Relaxed structures: Co7Pt

In Co7Pt, one Pt atom in 4 was replaced by Cu or Pd. All runs used one cell of 32 atoms, in which the atoms and the lattice relaxed.

Co7Pt (Fm-3m), spin-polarized, relaxed in r2SCAN+rVV10:
{"group": "Fm-3m", "cell": {"a": 7.154}, "sites": [["Co", "4a", 0, 0, 0], ["Co", "24d", 0, 0.25, 0.25], ["Pt", "4b", 0, 0, 0.5]]}

Cu substituting for Pt in Co7Pt (Fm-3m), 1 in 4, spin-polarized, relaxed in r2SCAN:
{"group": "Pm-3m", "cell": {"a": 7.145}, "sites": [["Co", "1a", 0, 0, 0], ["Co", "3c", 0, 0.5, 0.5], ["Co", "12i", 0, 0.2501, 0.2501], ["Co", "12j", 0.2532, 0.2532, 0.5], ["Cu", "1b", 0.5, 0.5, 0.5], ["Pt", "3d", 0, 0, 0.5]]}

Cu substituting for Pt in Co7Pt (Fm-3m), 1 in 4, spin-polarized, relaxed in PBEsol:
{"group": "Pm-3m", "cell": {"a": 7.058}, "sites": [["Co", "1a", 0, 0, 0], ["Co", "3c", 0, 0.5, 0.5], ["Co", "12i", 0, 0.2501, 0.2501], ["Co", "12j", 0.2539, 0.2539, 0.5], ["Cu", "1b", 0.5, 0.5, 0.5], ["Pt", "3d", 0, 0, 0.5]]}

Cu substituting for Pt in Co7Pt (Fm-3m), 1 in 4, spin-polarized, relaxed in r2SCAN+rVV10:
{"group": "Pm-3m", "cell": {"a": 7.118}, "sites": [["Co", "1a", 0, 0, 0], ["Co", "3c", 0, 0.5, 0.5], ["Co", "12i", 0, 0.2501, 0.2501], ["Co", "12j", 0.2533, 0.2533, 0.5], ["Cu", "1b", 0.5, 0.5, 0.5], ["Pt", "3d", 0, 0, 0.5]]}

Pd substituting for Pt in Co7Pt (Fm-3m), 1 in 4, spin-polarized, relaxed in r2SCAN:
{"group": "Pm-3m", "cell": {"a": 7.175}, "sites": [["Co", "1a", 0, 0, 0], ["Co", "3c", 0, 0.5, 0.5], ["Co", "12i", 0, 0.2498, 0.2498], ["Co", "12j", 0.2502, 0.2502, 0.5], ["Pd", "1b", 0.5, 0.5, 0.5], ["Pt", "3d", 0, 0, 0.5]]}
